Relaxed structures: LaPt3B

In LaPt3B, every La atom was replaced by Ca, Y or Lu. Each began in the structure of LaPt3B, and the atoms and the lattice relaxed within its symmetry.

LaPt3B (P4mm), relaxed in BEEF-vdW (VASP):
{"group": "P4mm", "cell": {"a": 4.093, "c": 5.157}, "sites": [["B", "1b", 0.5, 0.5, 0.6961], ["La", "1a", 0, 0, 0.9994], ["Pt", "1b", 0.5, 0.5, 0.1086], ["Pt", "2c", 0, 0.5, 0.5164]]}

LaPt3B (P4mm), relaxed in LDA (Quantum ESPRESSO):
{"group": "P4mm", "cell": {"a": 3.977, "c": 5.058}, "sites": [["B", "1b", 0.5, 0.5, 0.6995], ["La", "1a", 0, 0, 0.9972], ["Pt", "1b", 0.5, 0.5, 0.1148], ["Pt", "2c", 0, 0.5, 0.5128]]}

LaPt3B (P4mm), relaxed in r2SCAN+D3(BJ)-ATM (our DFT code):
{"group": "P4mm", "cell": {"a": 4.029, "c": 5.126}, "sites": [["B", "1b", 0.5, 0.5, 0.6982], ["La", "1a", 0, 0, 0.9988], ["Pt", "1b", 0.5, 0.5, 0.1121], ["Pt", "2c", 0, 0.5, 0.514]]}

CaPt3B (P4mm), relaxed in BEEF-vdW (VASP):
{"group": "P4mm", "cell": {"a": 4.055, "c": 4.958}, "sites": [["B", "1b", 0.5, 0.5, 0.6918], ["Ca", "1a", 0, 0, 0.0054], ["Pt", "1b", 0.5, 0.5, 0.1056], ["Pt", "2c", 0, 0.5, 0.5171]]}

CaPt3B (P4mm), relaxed in r2SCAN+D3(BJ)-ATM (our DFT code):
{"group": "P4mm", "cell": {"a": 3.977, "c": 4.924}, "sites": [["B", "1b", 0.5, 0.5, 0.698], ["Ca", "1a", 0, 0, 0.0009], ["Pt", "1b", 0.5, 0.5, 0.1102], ["Pt", "2c", 0, 0.5, 0.5139]]}

YPt3B (P4mm), relaxed in PBEsol (our DFT code):
{"group": "P4mm", "cell": {"a": 3.934, "c": 5.01}, "sites": [["B", "1b", 0.5, 0.5, 0.7064], ["Pt", "1b", 0.5, 0.5, 0.1155], ["Pt", "2c", 0, 0.5, 0.5129], ["Y", "1a", 0, 0, 0.9893]]}

YPt3B (P4mm), relaxed in BEEF-vdW (VASP):
{"group": "P4mm", "cell": {"a": 4.01, "c": 5.06}, "sites": [["B", "1b", 0.5, 0.5, 0.7021], ["Pt", "1b", 0.5, 0.5, 0.1102], ["Pt", "2c", 0, 0.5, 0.5161], ["Y", "1a", 0, 0, 0.9926]]}

YPt3B (P4mm), relaxed in LDA (Quantum ESPRESSO):
{"group": "P4mm", "cell": {"a": 3.902, "c": 4.975}, "sites": [["B", "1b", 0.5, 0.5, 0.7067], ["Pt", "1b", 0.5, 0.5, 0.1159], ["Pt", "2c", 0, 0.5, 0.5126], ["Y", "1a", 0, 0, 0.9891]]}

YPt3B (P4mm), relaxed in r2SCAN+D3(BJ)-ATM (our DFT code):
{"group": "P4mm", "cell": {"a": 3.948, "c": 5.037}, "sites": [["B", "1b", 0.5, 0.5, 0.7067], ["Pt", "1b", 0.5, 0.5, 0.1143], ["Pt", "2c", 0, 0.5, 0.5133], ["Y", "1a", 0, 0, 0.9893]]}

YPt3B (P4mm), relaxed in HSE06 (our DFT code):
{"group": "P4mm", "cell": {"a": 3.972, "c": 4.98}, "sites": [["B", "1b", 0.5, 0.5, 0.6971], ["Pt", "1b", 0.5, 0.5, 0.1103], ["Pt", "2c", 0, 0.5, 0.5141], ["Y", "1a", 0, 0, 0.0015]]}

LuPt3B (P4mm), relaxed in PBEsol (our DFT code):
{"group": "P4mm", "cell": {"a": 3.906, "c": 4.989}, "sites": [["B", "1b", 0.5, 0.5, 0.7075], ["Lu", "1a", 0, 0, 0.9877], ["Pt", "1b", 0.5, 0.5, 0.1148], ["Pt", "2c", 0, 0.5, 0.5135]]}

LuPt3B (P4mm), relaxed in BEEF-vdW (VASP):
{"group": "P4mm", "cell": {"a": 3.986, "c": 5.039}, "sites": [["B", "1b", 0.5, 0.5, 0.7023], ["Lu", "1a", 0, 0, 0.9923], ["Pt", "1b", 0.5, 0.5, 0.1091], ["Pt", "2c", 0, 0.5, 0.5166]]}

LuPt3B (P4mm), relaxed in r2SCAN+D3(BJ)-ATM (our DFT code):
{"group": "P4mm", "cell": {"a": 3.914, "c": 5.02}, "sites": [["B", "1b", 0.5, 0.5, 0.709], ["Lu", "1a", 0, 0, 0.9856], ["Pt", "1b", 0.5, 0.5, 0.114], ["Pt", "2c", 0, 0.5, 0.5142]]}

LuPt3B (P4mm), relaxed in HSE06 (our DFT code):
{"group": "P4mm", "cell": {"a": 3.955, "c": 4.945}, "sites": [["B", "1b", 0.5, 0.5, 0.6956], ["Lu", "1a", 0, 0, 0.0046], ["Pt", "1b", 0.5, 0.5, 0.1085], ["Pt", "2c", 0, 0.5, 0.5141]]}

CaPt3B (P4mm), held on the lattice of LaPt3B, relaxed in r2SCAN (our DFT code):
{"group": "P4mm", "cell": {"a": 4.039, "c": 5.14}, "sites": [["B", "1b", 0.5, 0.5, 0.7017], ["Ca", "1a", 0, 0, 0.9981], ["Pt", "1b", 0.5, 0.5, 0.1066], ["Pt", "2c", 0, 0.5, 0.5153]]}

CaPt3B (P4mm), held on the lattice of LaPt3B, relaxed in PBEsol (our DFT code):
{"group": "P4mm", "cell": {"a": 4.007, "c": 5.091}, "sites": [["B", "1b", 0.5, 0.5, 0.7006], ["Ca", "1a", 0, 0, 0.9985], ["Pt", "1b", 0.5, 0.5, 0.1095], ["Pt", "2c", 0, 0.5, 0.5142]]}

CaPt3B (P4mm), held on the lattice of LaPt3B, relaxed in BEEF-vdW (VASP):
{"group": "P4mm", "cell": {"a": 4.093, "c": 5.157}, "sites": [["B", "1b", 0.5, 0.5, 0.6961], ["Ca", "1a", 0, 0, 0.0025], ["Pt", "1b", 0.5, 0.5, 0.1015], ["Pt", "2c", 0, 0.5, 0.5184]]}

CaPt3B (P4mm), held on the lattice of LaPt3B, relaxed in r2SCAN+D3(BJ)-ATM (our DFT code):
{"group": "P4mm", "cell": {"a": 4.029, "c": 5.127}, "sites": [["B", "1b", 0.5, 0.5, 0.7018], ["Ca", "1a", 0, 0, 0.998], ["Pt", "1b", 0.5, 0.5, 0.1071], ["Pt", "2c", 0, 0.5, 0.5151]]}

CaPt3B (P4mm), held on the lattice of LaPt3B, relaxed in HSE06 (our DFT code):
{"group": "P4mm", "cell": {"a": 4.038, "c": 5.102}, "sites": [["B", "1b", 0.5, 0.5, 0.6953], ["Ca", "1a", 0, 0, 0.0029], ["Pt", "1b", 0.5, 0.5, 0.104], ["Pt", "2c", 0, 0.5, 0.5174]]}
